Relaxed structures: IrCo3GeSi3

Hydrostatic pressure was applied to IrCo3GeSi3. The atoms and the lattice relaxed at each pressure.

IrCo3GeSi3 (R3), at 2.5 GPa, relaxed in PBE (VASP):
{"group": "R3", "cell": {"a": 6.419, "c": 7.971}, "sites": [["Co", "9b", 0.0991, 0.692, 0.0522], ["Ge", "3a", 0, 0, 0.167], ["Ir", "3a", 0, 0, 0.8538], ["Si", "9b", 0.0353, 0.2614, 0.6075]]}

IrCo3GeSi3 (R3), at 5 GPa, relaxed in PBE (VASP):
{"group": "R3", "cell": {"a": 6.394, "c": 7.945}, "sites": [["Co", "9b", 0.0994, 0.6929, 0.0524], ["Ge", "3a", 0, 0, 0.1669], ["Ir", "3a", 0, 0, 0.8535], ["Si", "9b", 0.0349, 0.2613, 0.6075]]}

IrCo3GeSi3 (R3), at 7.5 GPa, relaxed in PBE (VASP):
{"group": "R3", "cell": {"a": 6.371, "c": 7.921}, "sites": [["Co", "9b", 0.0998, 0.6937, 0.0524], ["Ge", "3a", 0, 0, 0.1668], ["Ir", "3a", 0, 0, 0.8532], ["Si", "9b", 0.0345, 0.2613, 0.6076]]}
